Computed properties of MoWNi (P3m1)

This crystal was built from MoCoNi (P3m1; itself made from Mo by substitution) by replacing Co by W.

Method
We optimised the atoms and lattice with plane-wave PBEsol in VASP, keeping the symmetry. For comparison we relaxed it with the machine-learned potential PET-OMat-S.

Computing times, on virtual CPUs of a shared server
Method | k-points | One run
PBEsol (VASP) | 16×16×6 | 76 s on 1 CPU
r2SCAN (VASP) | 16×16×6 | 1.9 min on 4 CPUs
PET-OMat-S | n/a | under 1 s on 1 CPU
One run is the wall time to compute the 3-atom cell from scratch, at fixed geometry with those k-points, plus any analysis of its bands, orbitals and charges, which differs between methods.

A machine-learned potential finds that this structure, once disturbed, distorts and gains at least 228 meV per atom. The properties listed below are for a state with no moment on Ni. The plasma energy is the unscreened one, from the bands' slopes on the Fermi surface, which was sampled on a fine grid of its own, and not on the k-mesh. It is not the plasmon's energy, which is shifted by transitions between bands. Among metals that have been measured, Drude fits to optical data mostly come within 10% of such values for simple and noble metals. They are up to about 40% lower for transition metals and their compounds, and lower still for strongly correlated ones. The mean over directions is a root mean square, and can be far from the value in any one direction: here the values in the basal plane and along c differ by a factor of up to 2.1. Spin-orbit coupling can matter with W: in tests on metals with 5d elements, it lowered the plasma energy by 5% typically and 17% at most. The product ρλ of resistivity and mean free path follows from the Fermi surface alone, which was sampled on a fine grid of its own, and not on the k-mesh. It assumes one mean free path λ for all electrons, and gives neither ρ nor λ by itself. The smaller it is, the less resistivity a thin film's or wire's surfaces add. As a guide to real films it is rough: among metals that have been measured, fits to resistivity against thickness match it for some, and are larger for most, at times tenfold. The mean over directions is a harmonic one, and can be far from the value in any one direction: here the values in the basal plane and along c differ by a factor of up to 2.8. Spin-orbit coupling can matter with W: in tests on W and Pt, it raised ρλ by 10 to 25%.

Structure
The crystal is trigonal (P3m1). Its primitive cell in extended XYZ format, in Å:
3
Lattice="2.6955 0 0 -1.3477 2.3344 0 0 0 6.7201" pbc="T T T"
W 1.348 0.778 2.125
Ni 0 0 6.719
Mo 0 1.556 4.595

Properties
Property | PBEsol | PET-OMat-S
Formation energy (eV/atom) | 0.283 | 0.280
Volume per atom (Å³) | 14.09 | 14.58
Drude plasma energy (mean over directions), in eV | 5.91 | n/a
Resistivity times mean free path, ρλ (mean over directions), in 10⁻¹⁶ Ω m² | 7.65 | n/a

It has no band gap in PBEsol, and the states at the Fermi level are mainly Ni d, Mo d and W d.

Stability
At 0 K, PET-OMat-S finds it unstable against strain. In PBEsol it is unstable against its elements.